Relaxed structures: Ba3CaRu2O9

One point defect at a time was put into Ba3CaRu2O9: Ru interstitial; Ni interstitial. The perfect cell has 30 atoms. Its lattice was held, and the atoms relaxed.

Ba3CaRu2O9 (P63/mmc), spin-polarized, not the ground state, relaxed in HSE06:
{"group": "P6_3/mmc", "cell": {"a": 5.901, "c": 14.269}, "sites": [["Ba", "2b", 0, 0, 0.25], ["Ba", "4f", "1/3", "2/3", 0.0927], ["Ca", "2a", 0, 0, 0], ["O", "6h", 0.0192, 0.5096, 0.75], ["O", "12k", 0.1806, 0.3611, 0.5918], ["Ru", "4f", "1/3", "2/3", 0.6653]]}

Ba3CaRu2O9 (P63/mmc), spin-polarized, not the ground state, relaxed in r2SCAN+rVV10:
{"group": "P6_3/mmc", "cell": {"a": 5.884, "c": 14.262}, "sites": [["Ba", "2b", 0, 0, 0.25], ["Ba", "4f", "1/3", "2/3", 0.0927], ["Ca", "2a", 0, 0, 0], ["O", "6h", 0.0147, 0.5074, 0.75], ["O", "12k", 0.1793, 0.3586, 0.591], ["Ru", "4f", "1/3", "2/3", 0.6647]]}

A neutral Ru interstitial in Ba3CaRu2O9 (P63/mmc), 30-atom cell, spin-polarized, not the ground state, relaxed in HSE06:
{"group": "C2/m", "cell": {"a": 10.221, "b": 5.901, "c": 14.269, "beta": 90.0}, "sites": [["Ba", "4i", 0.0202, 0, 0.7579], ["Ba", "4i", 0.1703, 0.5, 0.9121], ["Ba", "4i", 0.2164, 0.5, 0.6244], ["Ca", "2a", 0, 0, 0], ["Ca", "2c", 0, 0, 0.5], ["O", "4i", 0.0076, 0.5, 0.2449], ["O", "4i", 0.1886, 0, 0.9188], ["O", "4i", 0.1958, 0, 0.5875], ["O", "8j", 0.0648, 0.2729, 0.4063], ["O", "8j", 0.0809, 0.2681, 0.0888], ["O", "8j", 0.243, 0.2717, 0.2417], ["Ru", "2d", 0, 0.5, 0.5], ["Ru", "4i", 0.1593, 0.5, 0.156], ["Ru", "4i", 0.1623, 0.5, 0.3314]]}

A neutral Ru interstitial in Ba3CaRu2O9 (P63/mmc), 30-atom cell, spin-polarized, not the ground state, relaxed in PBEsol:
{"group": "C2/m", "cell": {"a": 10.142, "b": 5.855, "c": 14.269, "beta": 90.0}, "sites": [["Ba", "4i", 0.0219, 0, 0.7578], ["Ba", "4i", 0.1712, 0.5, 0.9134], ["Ba", "4i", 0.2172, 0.5, 0.6196], ["Ca", "2a", 0, 0, 0], ["Ca", "2c", 0, 0, 0.5], ["O", "4i", 0.0004, 0.5, 0.757], ["O", "4i", 0.1861, 0, 0.9147], ["O", "4i", 0.2, 0, 0.5835], ["O", "8j", 0.0599, 0.2692, 0.4038], ["O", "8j", 0.0832, 0.2666, 0.088], ["O", "8j", 0.2417, 0.267, 0.2449], ["Ru", "2d", 0, 0.5, 0.5], ["Ru", "4i", 0.1565, 0.5, 0.3307], ["Ru", "4i", 0.1581, 0.5, 0.1602]]}

A neutral Ru interstitial in Ba3CaRu2O9 (P63/mmc), 30-atom cell, spin-polarized, not the ground state, relaxed in r2SCAN:
{"group": "C2/m", "cell": {"a": 10.241, "b": 5.913, "c": 14.312, "beta": 90.0}, "sites": [["Ba", "4i", 0.0207, 0, 0.7578], ["Ba", "4i", 0.171, 0.5, 0.9129], ["Ba", "4i", 0.2173, 0.5, 0.6215], ["Ca", "2a", 0, 0, 0], ["Ca", "2c", 0, 0, 0.5], ["O", "4i", 0.0026, 0.5, 0.2445], ["O", "4i", 0.1886, 0, 0.917], ["O", "4i", 0.1986, 0, 0.5851], ["O", "8j", 0.0633, 0.2716, 0.4056], ["O", "8j", 0.0811, 0.2676, 0.0892], ["O", "8j", 0.244, 0.268, 0.2424], ["Ru", "2d", 0, 0.5, 0.5], ["Ru", "4i", 0.1582, 0.5, 0.1593], ["Ru", "4i", 0.16, 0.5, 0.3295]]}

A neutral Ru interstitial in Ba3CaRu2O9 (P63/mmc), 30-atom cell, spin-polarized, not the ground state, relaxed in r2SCAN+rVV10:
{"group": "C2/m", "cell": {"a": 10.192, "b": 5.884, "c": 14.262, "beta": 90.0}, "sites": [["Ba", "4i", 0.0198, 0, 0.7576], ["Ba", "4i", 0.1709, 0.5, 0.9128], ["Ba", "4i", 0.2174, 0.5, 0.6209], ["Ca", "2a", 0, 0, 0], ["Ca", "2c", 0, 0, 0.5], ["O", "4i", 0.0017, 0.5, 0.2441], ["O", "4i", 0.1878, 0, 0.9168], ["O", "4i", 0.1994, 0, 0.584], ["O", "8j", 0.0621, 0.2705, 0.4048], ["O", "8j", 0.0816, 0.2672, 0.0888], ["O", "8j", 0.2443, 0.2666, 0.2424], ["Ru", "2d", 0, 0.5, 0.5], ["Ru", "4i", 0.1586, 0.5, 0.1593], ["Ru", "4i", 0.1595, 0.5, 0.3294]]}

A neutral Ni interstitial in Ba3CaRu2O9 (P63/mmc), 30-atom cell, spin-polarized, not the ground state, relaxed in HSE06:
{"group": "C2/m", "cell": {"a": 10.221, "b": 5.901, "c": 14.269, "beta": 90.0}, "sites": [["Ba", "4i", 0.0192, 0, 0.7571], ["Ba", "4i", 0.1707, 0.5, 0.9111], ["Ba", "4i", 0.2063, 0.5, 0.6209], ["Ca", "2a", 0, 0, 0], ["Ca", "2c", 0, 0, 0.5], ["Ni", "2d", 0, 0.5, 0.5], ["O", "4i", 0.0067, 0.5, 0.2479], ["O", "4i", 0.1878, 0, 0.9164], ["O", "4i", 0.1934, 0, 0.5879], ["O", "8j", 0.065, 0.2859, 0.4149], ["O", "8j", 0.0808, 0.268, 0.0903], ["O", "8j", 0.2412, 0.2699, 0.2445], ["Ru", "4i", 0.1595, 0.5, 0.1582], ["Ru", "4i", 0.1607, 0.5, 0.3353]]}

A neutral Ni interstitial in Ba3CaRu2O9 (P63/mmc), 30-atom cell, spin-polarized, not the ground state, relaxed in PBEsol:
{"group": "C2/m", "cell": {"a": 10.142, "b": 5.855, "c": 14.269, "beta": 90.0}, "sites": [["Ba", "4i", 0.0202, 0, 0.7583], ["Ba", "4i", 0.1709, 0.5, 0.9128], ["Ba", "4i", 0.2072, 0.5, 0.617], ["Ca", "2a", 0, 0, 0], ["Ca", "2c", 0, 0, 0.5], ["Ni", "2d", 0, 0.5, 0.5], ["O", "4i", 0.0017, 0.5, 0.2477], ["O", "4i", 0.1875, 0, 0.9156], ["O", "4i", 0.1925, 0, 0.5861], ["O", "8j", 0.0652, 0.286, 0.4141], ["O", "8j", 0.0805, 0.2665, 0.0905], ["O", "8j", 0.244, 0.2659, 0.2456], ["Ru", "4i", 0.1587, 0.5, 0.1616], ["Ru", "4i", 0.1605, 0.5, 0.3323]]}

A neutral Ni interstitial in Ba3CaRu2O9 (P63/mmc), 30-atom cell, spin-polarized, not the ground state, relaxed in r2SCAN:
{"group": "C2/m", "cell": {"a": 10.241, "b": 5.913, "c": 14.312, "beta": 90.0}, "sites": [["Ba", "4i", 0.019, 0, 0.7567], ["Ba", "4i", 0.171, 0.5, 0.9116], ["Ba", "4i", 0.2074, 0.5, 0.6166], ["Ca", "2a", 0, 0, 0], ["Ca", "2c", 0, 0, 0.5], ["Ni", "2d", 0, 0.5, 0.5], ["O", "4i", 0.0031, 0.5, 0.2483], ["O", "4i", 0.1885, 0, 0.9158], ["O", "4i", 0.1942, 0, 0.5861], ["O", "8j", 0.0657, 0.2859, 0.4148], ["O", "8j", 0.0802, 0.2675, 0.0913], ["O", "8j", 0.244, 0.2663, 0.2447], ["Ru", "4i", 0.1589, 0.5, 0.1614], ["Ru", "4i", 0.1606, 0.5, 0.3327]]}

A neutral Ni interstitial in Ba3CaRu2O9 (P63/mmc), 30-atom cell, spin-polarized, not the ground state, relaxed in r2SCAN+rVV10:
{"group": "C2/m", "cell": {"a": 10.192, "b": 5.884, "c": 14.262, "beta": 90.0}, "sites": [["Ba", "4i", 0.0179, 0, 0.7562], ["Ba", "4i", 0.1708, 0.5, 0.9115], ["Ba", "4i", 0.2076, 0.5, 0.6159], ["Ca", "2a", 0, 0, 0], ["Ca", "2c", 0, 0, 0.5], ["Ni", "2d", 0, 0.5, 0.5], ["O", "4i", 0.0025, 0.5, 0.2481], ["O", "4i", 0.1877, 0, 0.9156], ["O", "4i", 0.1941, 0, 0.5856], ["O", "8j", 0.0654, 0.2852, 0.4143], ["O", "8j", 0.0806, 0.2671, 0.091], ["O", "8j", 0.2445, 0.2646, 0.2445], ["Ru", "4i", 0.1593, 0.5, 0.1614], ["Ru", "4i", 0.1607, 0.5, 0.3323]]}
